Magnetic moments of Er2Mn11Co6C3 (R-3m)

The starting structure is that of Gd2Mn17C3 (R-3m), with Gd replaced by Er, and the Mn on one of its sites replaced by Co.

Method
VASP relaxed the atoms and the lattice in PBE, with PBE PAW potentials (C, Mn_pv, Co, Er_3), a 520 eV cutoff, Gaussian smearing of 0.1 eV and 4×4×4 k-points along the computed cell's own vectors. The spins are collinear and spin–orbit coupling is left out, so no moment has an orbital part. An atom's moment is the part within a sphere round it, so the atoms' moments needn't add up to the cell's. In a test, such moments on V to Ni lay typically 0.2 to 0.4 μB from measured ordered moments.

Computing times, on virtual CPUs of a shared server
Method | k-points | Work | Runs | Total CPU time
PBE (VASP) | 4×4×4 | 1 cell of 22 atoms, relaxed | 6 | 10 h
A total includes any relaxation, mostly from another method's geometry, and further runs for band edges, spin states, other properties or references, whose cells and meshes can differ.

The 4f electrons of Er are frozen in the core, as in Er³⁺, so no computed moment includes theirs. By Hund's rules the free ion has 9 μB, from spin and orbit together, and a crystal's field can lower that. The PBE formation energy is against the pure elements, each relaxed by the same method, and has no fitted corrections. In a test on known compounds, such values lay typically 0.05 eV per atom from measured enthalpies, and over 0.18 in one case of ten. It doesn't show whether the crystal is stable against other compounds.

Results
Property | Method and value
Net spin moment of the 22-atom cell, without the 4f electrons of Er | PBE gives 13.06 μB
Formation energy | PBE gives −0.038 eV/atom
Volume | PBE gives 11.77 Å³ per atom

In PBE the state given has antiparallel spins that don't cancel, and no gap or one of under 0.1 eV. Its spins started with sizes of 4 μB on Mn and 2.5 μB on Co. The crystal was relaxed from a start with parallel spins. No other order was tried, so the true one is left open. The relaxation kept the symmetry of the atoms and their starting spins. Any distortions of under 0.02 Å were then averaged out.

Structure
The crystal is trigonal (R-3m). Its 22-atom cell in JSON:
{"lattice_angstrom": [[4.2613, 2.4602, 4.1173], [-4.2613, 2.4602, 4.1173], [0.0, -4.9205, 4.1173]], "species": ["C", "C", "C", "Mn", "Mn", "Mn", "Mn", "Mn", "Mn", "Mn", "Mn", "Mn", "Mn", "Mn", "Co", "Co", "Co", "Co", "Co", "Co", "Er", "Er"], "fractional": [[0.5, 0.5, 0.0], [0.5, 0.0, 0.5], [0.0, 0.5, 0.5], [0.0, 0.0, 0.5], [0.0, 0.5, 0.0], [0.5, 0.0, 0.0], [0.3507, 0.3507, 0.8475], [0.3507, 0.8475, 0.3507], [0.8475, 0.3507, 0.3507], [0.6493, 0.6493, 0.1525], [0.6493, 0.1525, 0.6493], [0.1525, 0.6493, 0.6493], [0.9067, 0.9067, 0.9067], [0.0933, 0.0933, 0.0933], [0.2798, 0.7202, 0.0], [0.7202, 0.0, 0.2798], [0.0, 0.2798, 0.7202], [0.2798, 0.0, 0.7202], [0.0, 0.7202, 0.2798], [0.7202, 0.2798, 0.0], [0.6556, 0.6556, 0.6556], [0.3444, 0.3444, 0.3444]]}

Spin moments in μB, without the 4f electrons of Er, in the same order of atoms:
PBE: −0.04 −0.04 −0.04 2.35 2.35 2.35 0.86 0.86 0.86 0.86 0.86 0.86 −1.96 −1.96 0.87 0.87 0.87 0.87 0.87 0.87 −0.17 −0.17